ScAsSe3 (P21/m)

This crystal was modelled from ScBiSe3 (P21/m) by replacing Bi by As.

How was it computed?
Structure relaxed by HSE06 in our DFT code. Also run on that structure: GLLB-SC (GPAW). Relaxed separately: r2SCAN (our DFT code).

Computing times, on virtual CPUs of a shared AMD EPYC server
Method | k-points | One run
HSE06 (our DFT code) | 3×4×2 | 53 s on 2 CPUs
r2SCAN (our DFT code) | 4×6×3 | 60 s on 1 CPU
GLLB-SC (GPAW) | 4×6×3 | not given
TASK (GPAW) | 4×6×3 | not given
r2SCAN50 (our DFT code) | 3×4×2 | 2.5 min on 2 CPUs
One run is the wall time to compute the 10-atom cell from scratch, at fixed geometry with those k-points, plus any analysis of its bands, orbitals and charges, which differs between methods. Semilocal runs correct the energies, forces and stresses of HSE06 (our DFT code) and r2SCAN50 (our DFT code) for a coarse k-mesh, and a single run's time leaves them out.

The HSE06 k-mesh is coarse, which can put its gap about 0.05 eV off.

What does the calculation predict?
Band gap (eV): HSE06 gives 1.18, r2SCAN gives 0.94, GLLB-SC gives 1.39
Formation energy (eV/atom): HSE06 gives −0.987, r2SCAN gives −1.001
Volume per atom (Å³): HSE06 gives 24.84, r2SCAN gives 24.87
Harmonic-mean hole mass (m_e): r2SCAN gives 0.37, GLLB-SC gives 0.41
Highest TO phonon at Γ (cm⁻¹): HSE06 gives 291, r2SCAN gives 282

r2SCAN50 typically makes a semiconductor's gap 2.2 eV too wide. The hybrid r2SCAN50 in our DFT code disagrees on the band gap, giving 2.93 eV. The machine-learned potential MACE-MPA-0+D3(BJ) has no result, as it relaxes the parent to another structure.

What is known of its stability?
At 0 K, HSE06 finds no imaginary vibration at the zone centre.

Where are the atoms?
The crystal is monoclinic (P21/m). Its primitive cell in POSCAR format:
ScAsSe3
1.0
6.8113 0 0.0611
0 3.8152 0
-2.344 0 9.5381
Sc Se As
2 6 2
Direct
0.2684 0.75 0.5142
0.7316 0.25 0.4858
0.5174 0.75 0.3334
0.4826 0.25 0.6666
0.7673 0.75 0.9971
0.2327 0.25 0.0029
0.9632 0.75 0.6524
0.0368 0.25 0.3476
0.1298 0.75 0.1477
0.8702 0.25 0.8523